Relaxed structures: InGaAs2

Films of InGaAs2 with (11-20) faces were cut to different thicknesses. Each has the bulk's composition, and bare surfaces. Indices refer to the conventional cell of the ordered crystal (R3m). On the cubic axes of the simpler crystal in which Ga and In aren't told apart, (11-20) is of the type {110}. The in-plane lattice was held at the bulk's, and all atoms relaxed.

The (11-20) surface of InGaAs2 (R3m), 6.2 Å film, relaxed in PBEsol:
12
Lattice="7.2163 0.0003 0 -2.39 6.7839 0 0 0 17.1534" pbc="T T F"
As -1.108 3.493 6.172
As 1.089 6.722 6.351
In 5.84 0.981 6.814
Ga 1.02 4.354 6.962
Ga 2.628 0.674 8.577
As 2.515 3.21 8.577
In 5.056 4.09 8.577
As -2.13 6.721 8.577
Ga 1.02 4.354 10.192
In 5.84 0.981 10.34
As 1.089 6.722 10.803
As -1.108 3.493 10.982

The (11-20) surface of InGaAs2 (R3m), 10.4 Å film, relaxed in PBEsol:
20
Lattice="7.2163 0.0003 0 -2.39 6.7839 0 0 0 21.3067" pbc="T T F"
As -1.128 3.527 6.124
As 1.053 6.741 6.416
In 5.768 1.061 6.879
Ga 0.939 4.386 7.066
In 4.938 4.162 8.438
As -2.19 6.761 8.544
Ga 2.527 0.751 8.568
As 2.446 3.26 8.631
In 6.093 0.773 10.653
As -1.045 3.391 10.653
Ga 1.297 4.175 10.653
As 1.205 6.685 10.653
Ga 2.527 0.751 12.739
As 2.446 3.26 12.676
As -2.19 6.761 12.763
In 4.938 4.162 12.868
Ga 0.939 4.386 14.241
In 5.768 1.061 14.428
As 1.053 6.741 14.891
As -1.128 3.527 15.183
